Relaxed structures: Ba2Se3

Films of Ba2Se3 with (110) faces were cut to different thicknesses. Each has the bulk's composition, and bare surfaces. The in-plane lattice was held at the bulk's, and all atoms relaxed.

Ba2Se3 (I41md), relaxed in HSE06:
{"group": "I4_1md", "cell": {"a": 6.212, "c": 16.833}, "sites": [["Ba", "4a", 0, 0, 0.0001], ["Ba", "4a", 0, 0, 0.3999], ["Se", "4a", 0, 0, 0.1974], ["Se", "8b", 0, 0.3084, 0.8348]]}

Ba2Se3 (I41md), relaxed in PBEsol:
{"group": "I4_1md", "cell": {"a": 6.054, "c": 16.715}, "sites": [["Ba", "4a", 0, 0, 0.0028], ["Ba", "4a", 0, 0, 0.3987], ["Se", "4a", 0, 0, 0.1986], ["Se", "8b", 0, 0.3018, 0.8335]]}

The (110) surface of Ba2Se3 (I41md), 6.4 Å film, relaxed in HSE06:
15
Lattice="9.4969 -0.0683 0 -4.0032 7.8152 0 0 0 18.978" pbc="T T F"
Se -2.384 7.501 6.758
Se 1.093 5.409 7.199
Ba 3.825 6.992 7.366
Ba -1.735 4.15 7.622
Se 0.659 1.2 8.324
Se 5.912 1.519 8.662
Ba 2.423 3.707 9.489
Se 5.312 5.187 9.489
Ba -0.397 7.196 9.489
Se 6.688 0.002 10.316
Se -0.642 3.741 10.654
Ba 0.352 0.075 11.356
Ba 5.907 2.926 11.612
Se 3.027 1.635 11.779
Se -1.311 5.405 12.22

The (110) surface of Ba2Se3 (I41md), 6.4 Å film, relaxed in PBEsol:
15
Lattice="9.39 0.0002 0 -3.9031 7.6199 0 0 0 18.978" pbc="T T F"
Se -2.296 7.386 6.822
Se 1.112 5.318 7.202
Ba 3.828 6.897 7.38
Ba -1.66 4.005 7.614
Se 0.576 1.27 8.382
Se 5.786 1.564 8.701
Ba 2.464 3.667 9.489
Se 5.349 5.145 9.489
Ba -0.395 7.012 9.489
Se 2.698 7.591 10.277
Se -0.585 3.536 10.596
Ba 0.329 0.123 11.364
Ba 5.883 2.887 11.598
Se 3.014 1.605 11.776
Se -1.202 5.25 12.156

The (110) surface of Ba2Se3 (I41md), 6.4 Å film, relaxed in r2SCAN:
15
Lattice="9.521 -0.053 0 -4.0008 7.8106 0 0 0 18.978" pbc="T T F"
Se -2.369 7.528 6.76
Se 1.103 5.413 7.188
Ba 3.845 7.006 7.353
Ba -1.718 4.121 7.612
Se 0.638 1.237 8.321
Se 5.899 1.535 8.672
Ba 2.453 3.722 9.489
Se 5.354 5.208 9.489
Ba -0.414 7.183 9.489
Se 6.692 -0.015 10.306
Se -0.623 3.7 10.657
Ba 0.34 0.103 11.366
Ba 5.932 2.932 11.625
Se 3.037 1.638 11.79
Se -1.277 5.395 12.218

The (110) surface of Ba2Se3 (I41md), 8.6 Å film, relaxed in HSE06:
20
Lattice="9.4969 -0.0683 0 -4.0032 7.8152 0 0 0 21.1181" pbc="T T F"
Se 0.451 1.156 6.19
Se 1.18 5.319 7.277
Ba -1.288 3.512 7.531
Ba 3.805 6.971 7.475
Se 0.829 1.286 8.535
Se 5.796 1.399 8.882
Se 5.796 5.142 9.152
Ba -0.589 6.963 9.394
Ba 2.788 3.693 9.564
Se 2.464 7.498 10.418
Se -0.283 3.624 10.701
Ba 5.535 7.567 11.554
Ba 6.161 3.021 11.724
Se 3.049 1.268 11.966
Se -0.954 5.34 12.236
Se 3.576 5.16 12.583
Ba 1.058 3.098 13.643
Ba 1.459 7.386 13.587
Se 7.93 1.377 13.841
Se 3.198 5.029 14.928

The (110) surface of Ba2Se3 (I41md), 8.6 Å film, relaxed in PBEsol:
20
Lattice="9.39 0.0002 0 -3.9031 7.6199 0 0 0 21.1181" pbc="T T F"
Se 0.519 1.1 6.319
Se 1.212 5.198 7.293
Ba -1.277 3.454 7.544
Ba 3.785 6.873 7.547
Se 0.782 1.281 8.676
Se 5.716 1.448 8.921
Se 5.785 5.085 9.167
Ba -0.528 6.804 9.408
Ba 2.816 3.619 9.56
Se 2.485 7.308 10.484
Se -0.258 3.498 10.634
Ba 5.56 7.429 11.558
Ba 6.119 2.995 11.71
Se 3.042 1.275 11.951
Se -0.93 5.257 12.197
Se 3.525 5.091 12.443
Ba 1.042 3.063 13.571
Ba 1.467 7.264 13.574
Se 7.858 1.388 13.825
Se 3.263 4.91 14.799

The (110) surface of Ba2Se3 (I41md), 8.6 Å film, relaxed in r2SCAN:
20
Lattice="9.521 -0.053 0 -4.0008 7.8106 0 0 0 21.1181" pbc="T T F"
Se 0.491 1.14 6.21
Se 1.19 5.315 7.262
Ba -1.297 3.515 7.517
Ba 3.816 6.984 7.469
Se 0.823 1.29 8.567
Se 5.802 1.425 8.878
Se 5.821 5.158 9.138
Ba -0.582 6.961 9.388
Ba 2.811 3.697 9.559
Se 2.48 7.499 10.426
Se -0.28 3.62 10.692
Ba 5.571 7.576 11.559
Ba 6.179 3.029 11.73
Se 3.061 1.279 11.98
Se -0.959 5.357 12.24
Se 3.583 5.168 12.551
Ba 1.056 3.105 13.649
Ba 1.463 7.394 13.601
Se 7.95 1.383 13.856
Se 3.251 5.019 14.908

The (110) surface of Ba2Se3 (I41md), 10.7 Å film, relaxed in HSE06:
25
Lattice="9.4969 -0.0683 0 -4.0032 7.8152 0 0 0 23.2582" pbc="T T F"
Se 0.355 1.279 6.137
Se 1.108 5.458 7.263
Ba 3.802 7.055 7.453
Ba -1.305 3.581 7.587
Se 0.863 1.387 8.466
Se 5.79 1.391 8.86
Se 5.782 5.245 9.133
Ba -0.696 7.031 9.369
Ba 2.699 3.933 9.553
Se 2.387 7.584 10.499
Se -0.327 3.714 10.876
Se 2.886 1.478 11.629
Ba 6.035 3.091 11.629
Ba 5.468 7.734 11.629
Se -1.181 5.379 12.382
Se 3.546 5.321 12.759
Ba 0.766 7.707 13.705
Ba 1.296 3.142 13.889
Se 7.635 1.628 14.125
Se 4.512 3.886 14.398
Se -2.373 7.705 14.792
Ba -1.859 4.664 15.672
Ba 3.944 6.779 15.806
Se 1.074 5.525 15.995
Se -2.758 7.356 17.121

The (110) surface of Ba2Se3 (I41md), 10.7 Å film, relaxed in PBEsol:
25
Lattice="9.39 0.0002 0 -3.9031 7.6199 0 0 0 23.2582" pbc="T T F"
Se 0.425 1.207 6.274
Se 1.142 5.336 7.298
Ba 3.787 6.942 7.528
Ba -1.265 3.502 7.637
Se 0.871 1.369 8.62
Se 5.697 1.436 8.918
Se 5.766 5.177 9.171
Ba -0.641 6.831 9.434
Ba 2.729 3.885 9.594
Se 2.4 7.387 10.543
Se -0.29 3.598 10.847
Se 2.863 1.466 11.629
Ba 5.998 3.073 11.629
Ba 5.458 7.605 11.629
Se -1.153 5.282 12.411
Se 3.494 5.252 12.715
Ba 0.845 7.565 13.665
Ba 1.266 3.108 13.825
Se 7.57 1.654 14.087
Se 4.494 3.784 14.34
Se -2.283 7.526 14.639
Ba -1.8 4.547 15.621
Ba 3.943 6.637 15.73
Se 1.095 5.428 15.96
Se -2.675 7.26 16.984

The (110) surface of Ba2Se3 (I41md), 10.7 Å film, relaxed in r2SCAN:
25
Lattice="9.521 -0.053 0 -4.0008 7.8106 0 0 0 23.2582" pbc="T T F"
Se 0.385 1.259 6.143
Se 1.12 5.451 7.246
Ba 3.816 7.06 7.44
Ba -1.308 3.579 7.57
Se 0.87 1.386 8.485
Se 5.8 1.414 8.855
Se 5.806 5.255 9.122
Ba -0.688 7.017 9.369
Ba 2.722 3.939 9.551
Se 2.405 7.583 10.496
Se -0.32 3.708 10.864
Se 2.896 1.484 11.629
Ba 6.056 3.102 11.629
Ba 5.498 7.746 11.629
Se -1.179 5.385 12.394
Se 3.558 5.331 12.762
Ba 0.787 7.718 13.708
Ba 1.292 3.152 13.889
Se 7.658 1.641 14.136
Se 4.537 3.881 14.403
Se -2.368 7.706 14.773
Ba -1.861 4.658 15.688
Ba 3.959 6.782 15.819
Se 1.077 5.534 16.012
Se -2.754 7.387 17.116

The (110) surface of Ba2Se3 (I41md), 12.8 Å film, relaxed in HSE06:
30
Lattice="9.4969 -0.0683 0 -4.0032 7.8152 0 0 0 25.3983" pbc="T T F"
Se 0.41 1.224 6.166
Se 1.126 5.4 7.212
Ba 3.84 6.976 7.422
Ba -1.29 3.531 7.561
Se 0.882 1.353 8.501
Se 5.884 1.298 8.863
Se 5.806 5.168 9.129
Ba -0.632 6.998 9.338
Ba 2.699 3.929 9.56
Se 2.445 7.436 10.462
Se -0.338 3.74 10.844
Se 2.994 1.441 11.595
Ba 6.006 3.014 11.622
Ba 5.567 7.573 11.6
Se -1.176 5.313 12.446
Se 3.573 5.279 12.952
Se 7.742 1.406 13.803
Ba 1.257 3.048 13.776
Ba 0.818 7.607 13.799
Se 4.411 3.705 14.554
Se -2.303 7.47 14.936
Ba 7.447 3.895 15.838
Ba 4.116 6.964 16.06
Se 1.057 5.202 16.269
Se 1.135 1.332 16.535
Se 5.631 1.319 16.897
Ba 3.459 3.497 17.838
Ba -0.909 7.01 17.976
Se 5.875 5.366 18.186
Se 5.158 1.19 19.232

The (110) surface of Ba2Se3 (I41md), 12.8 Å film, relaxed in PBEsol:
30
Lattice="9.39 0.0002 0 -3.9031 7.6199 0 0 0 25.3983" pbc="T T F"
Se 0.483 1.173 6.369
Se 1.16 5.282 7.281
Ba 3.817 6.877 7.541
Ba -1.273 3.477 7.631
Se 0.872 1.364 8.72
Se 5.786 1.36 8.952
Se 5.792 5.119 9.196
Ba -0.582 6.815 9.422
Ba 2.734 3.895 9.64
Se 2.455 7.266 10.549
Se -0.312 3.564 10.805
Se 2.977 1.429 11.615
Ba 5.573 7.436 11.648
Ba 5.943 3.004 11.671
Se -1.133 5.194 12.454
Se 3.562 5.194 12.945
Ba 1.248 3.004 13.728
Ba 0.878 7.436 13.75
Se 7.672 1.429 13.783
Se 4.383 3.564 14.593
Se -2.24 7.266 14.849
Ba -1.961 3.895 15.758
Ba 4.113 6.815 15.976
Se 1.097 5.119 16.202
Se 1.091 1.36 16.447
Se 5.567 1.364 16.678
Ba 3.422 3.478 17.768
Ba -0.878 6.877 17.857
Se 5.855 5.282 18.117
Se 5.178 1.174 19.029

The (110) surface of Ba2Se3 (I41md), 12.8 Å film, relaxed in r2SCAN:
30
Lattice="9.521 -0.053 0 -4.0008 7.8106 0 0 0 25.3983" pbc="T T F"
Se 0.44 1.208 6.178
Se 1.136 5.396 7.196
Ba 3.851 6.986 7.413
Ba -1.297 3.535 7.543
Se 0.885 1.358 8.527
Se 5.891 1.327 8.858
Se 5.83 5.184 9.118
Ba -0.628 6.99 9.337
Ba 2.723 3.938 9.559
Se 2.459 7.443 10.462
Se -0.331 3.723 10.826
Se 3.003 1.445 11.596
Ba 6.021 3.029 11.626
Ba 5.596 7.587 11.604
Se -1.168 5.314 12.447
Se 3.593 5.288 12.951
Se 7.764 1.419 13.803
Ba 1.26 3.055 13.772
Ba 0.836 7.614 13.794
Se 4.43 3.697 14.572
Se -2.302 7.469 14.936
Ba 7.484 3.911 15.839
Ba 4.133 6.963 16.061
Se 1.069 5.211 16.28
Se 1.13 1.354 16.54
Se 5.645 1.331 16.871
Ba 3.463 3.508 17.855
Ba -0.909 7.012 17.985
Se 5.897 5.369 18.202
Se 5.201 1.181 19.22
